Relaxed structures: CsYHgBr6

In CsYHgBr6 at 1 GPa, every Y atom was replaced by Sc or La. Each began in the structure of CsYHgBr6, and the atoms and the lattice relaxed at 1 GPa within its symmetry.

CsYHgBr6 (P312), at 1 GPa, relaxed in rMS-RPBEl (VASP):
{"group": "P312", "cell": {"a": 7.399, "c": 7.867}, "sites": [["Br", "6l", 0.0035, 0.3883, 0.7114], ["Cs", "1a", 0, 0, 0], ["Hg", "1f", "2/3", "1/3", 0.5], ["Y", "1d", "1/3", "2/3", 0.5]]}

CsYHgBr6 (P312), at 1 GPa, relaxed in LDA (CP2K):
{"group": "P312", "cell": {"a": 7.21, "c": 6.845}, "sites": [["Br", "6l", 0.0032, 0.4103, 0.7469], ["Cs", "1a", 0, 0, 0], ["Hg", "1f", "2/3", "1/3", 0.5], ["Y", "1d", "1/3", "2/3", 0.5]]}

CsScHgBr6 (P312), at 1 GPa, relaxed in r2SCAN (our DFT code):
{"group": "P312", "cell": {"a": 7.11, "c": 7.582}, "sites": [["Br", "6l", 0.0165, 0.3897, 0.7093], ["Cs", "1a", 0, 0, 0], ["Hg", "1f", "2/3", "1/3", 0.5], ["Sc", "1d", "1/3", "2/3", 0.5]]}

CsScHgBr6 (P312), at 1 GPa, relaxed in PBEsol (our DFT code):
{"group": "P312", "cell": {"a": 7.086, "c": 7.293}, "sites": [["Br", "6l", 0.0164, 0.3985, 0.7182], ["Cs", "1a", 0, 0, 0], ["Hg", "1f", "2/3", "1/3", 0.5], ["Sc", "1d", "1/3", "2/3", 0.5]]}

CsScHgBr6 (P312), at 1 GPa, relaxed in rMS-RPBEl (VASP):
{"group": "P312", "cell": {"a": 7.242, "c": 7.901}, "sites": [["Br", "6l", 0.0168, 0.3916, 0.7018], ["Cs", "1a", 0, 0, 0], ["Hg", "1f", "2/3", "1/3", 0.5], ["Sc", "1d", "1/3", "2/3", 0.5]]}

CsLaHgBr6 (P312), at 1 GPa, relaxed in r2SCAN (our DFT code):
{"group": "P312", "cell": {"a": 7.498, "c": 7.256}, "sites": [["Br", "6l", 0.3994, 0.0118, 0.7379], ["Cs", "1a", 0, 0, 0], ["Hg", "1f", "2/3", "1/3", 0.5], ["La", "1d", "1/3", "2/3", 0.5]]}

CsLaHgBr6 (P312), at 1 GPa, relaxed in PBEsol (our DFT code):
{"group": "P312", "cell": {"a": 7.398, "c": 7.141}, "sites": [["Br", "6l", 0.4031, 0.0115, 0.7425], ["Cs", "1a", 0, 0, 0], ["Hg", "1f", "2/3", "1/3", 0.5], ["La", "1d", "1/3", "2/3", 0.5]]}

CsLaHgBr6 (P312), at 1 GPa, relaxed in rMS-RPBEl (VASP):
{"group": "P312", "cell": {"a": 7.567, "c": 7.829}, "sites": [["Br", "6l", 0.3913, 0.0099, 0.7188], ["Cs", "1a", 0, 0, 0], ["Hg", "1f", "2/3", "1/3", 0.5], ["La", "1d", "1/3", "2/3", 0.5]]}

CsLaHgBr6 (P312), at 1 GPa, relaxed in LDA (CP2K):
{"group": "P312", "cell": {"a": 7.352, "c": 6.904}, "sites": [["Br", "6l", 0.4107, 0.0116, 0.7539], ["Cs", "1a", 0, 0, 0], ["Hg", "1f", "2/3", "1/3", 0.5], ["La", "1d", "1/3", "2/3", 0.5]]}
